Relaxed structures: AlBN2

In AlBN2, every Al atom was replaced by Sc, In or Sb. Each began in the structure of AlBN2, and the atoms and the lattice relaxed within its symmetry.

AlBN2 (Cmm2), unstable to distortion according to a learned potential, relaxed in r2SCAN+rVV10 (VASP):
{"group": "Cmm2", "cell": {"a": 2.771, "b": 6.78, "c": 4.951}, "sites": [["Al", "2b", 0, 0.5, 0.5026], ["B", "2a", 0, 0, 0.0057], ["N", "2a", 0, 0, 0.2937], ["N", "2b", 0, 0.5, 0.8645]]}

AlBN2 (Cmm2), unstable to distortion according to a learned potential, relaxed in optB88-vdW (CP2K):
{"group": "Cmm2", "cell": {"a": 2.784, "b": 6.925, "c": 4.962}, "sites": [["Al", "2b", 0, 0.5, 0.5022], ["B", "2a", 0, 0, 0.0059], ["N", "2a", 0, 0, 0.2946], ["N", "2b", 0, 0.5, 0.864]]}

ScBN2 (Cmm2), unstable to distortion according to a learned potential, relaxed in r2SCAN+rVV10 (VASP):
{"group": "Cmm2", "cell": {"a": 2.831, "b": 6.86, "c": 5.51}, "sites": [["B", "2a", 0, 0, 0.0064], ["N", "2a", 0, 0, 0.2702], ["N", "2b", 0, 0.5, 0.8835], ["Sc", "2b", 0, 0.5, 0.5065]]}

ScBN2 (Cmm2), unstable to distortion according to a learned potential, relaxed in optB88-vdW (CP2K):
{"group": "Cmm2", "cell": {"a": 2.838, "b": 6.805, "c": 5.523}, "sites": [["B", "2a", 0, 0, 0.0065], ["N", "2a", 0, 0, 0.2705], ["N", "2b", 0, 0.5, 0.883], ["Sc", "2b", 0, 0.5, 0.5066]]}

InBN2 (Cmm2), unstable to distortion according to a learned potential, relaxed in r2SCAN+rVV10 (VASP):
{"group": "Cmm2", "cell": {"a": 2.879, "b": 7.021, "c": 5.476}, "sites": [["B", "2a", 0, 0, 0.0068], ["In", "2b", 0, 0.5, 0.513], ["N", "2a", 0, 0, 0.262], ["N", "2b", 0, 0.5, 0.8848]]}

InBN2 (Cmm2), unstable to distortion according to a learned potential, relaxed in optB88-vdW (CP2K):
{"group": "Cmm2", "cell": {"a": 2.9, "b": 7.189, "c": 5.546}, "sites": [["B", "2a", 0, 0, 0.0068], ["In", "2b", 0, 0.5, 0.5133], ["N", "2a", 0, 0, 0.2599], ["N", "2b", 0, 0.5, 0.8866]]}

SbBN2 (Cmm2), unstable to distortion according to a learned potential, relaxed in r2SCAN+rVV10 (VASP):
{"group": "Cmm2", "cell": {"a": 2.791, "b": 6.068, "c": 5.787}, "sites": [["B", "2a", 0, 0, 0.0039], ["N", "2a", 0, 0, 0.252], ["N", "2b", 0, 0.5, 0.899], ["Sb", "2b", 0, 0.5, 0.5117]]}

SbBN2 (Cmm2), unstable to distortion according to a learned potential, relaxed in optB88-vdW (CP2K):
{"group": "Cmm2", "cell": {"a": 2.821, "b": 6.541, "c": 5.999}, "sites": [["B", "2a", 0, 0, 0.0054], ["N", "2a", 0, 0, 0.2481], ["N", "2b", 0, 0.5, 0.9084], ["Sb", "2b", 0, 0.5, 0.5047]]}

ScBN2 (Cmm2), held on the lattice of AlBN2, relaxed in rev-vdW-DF2 (VASP):
{"group": "Cmm2", "cell": {"a": 2.783, "b": 6.779, "c": 4.977}, "sites": [["B", "2a", 0, 0, 0.9968], ["N", "2a", 0, 0, 0.2716], ["N", "2b", 0, 0.5, 0.8885], ["Sc", "2b", 0, 0.5, 0.5097]]}

ScBN2 (Cmm2), held on the lattice of AlBN2, relaxed in r2SCAN+rVV10 (VASP):
{"group": "Cmm2", "cell": {"a": 2.771, "b": 6.78, "c": 4.951}, "sites": [["B", "2a", 0, 0, 0.9971], ["N", "2a", 0, 0, 0.2717], ["N", "2b", 0, 0.5, 0.8885], ["Sc", "2b", 0, 0.5, 0.5094]]}

ScBN2 (Cmm2), held on the lattice of AlBN2, relaxed in optB88-vdW (CP2K):
{"group": "Cmm2", "cell": {"a": 2.784, "b": 6.925, "c": 4.962}, "sites": [["B", "2a", 0, 0, 0.9972], ["N", "2a", 0, 0, 0.2722], ["N", "2b", 0, 0.5, 0.8879], ["Sc", "2b", 0, 0.5, 0.5093]]}
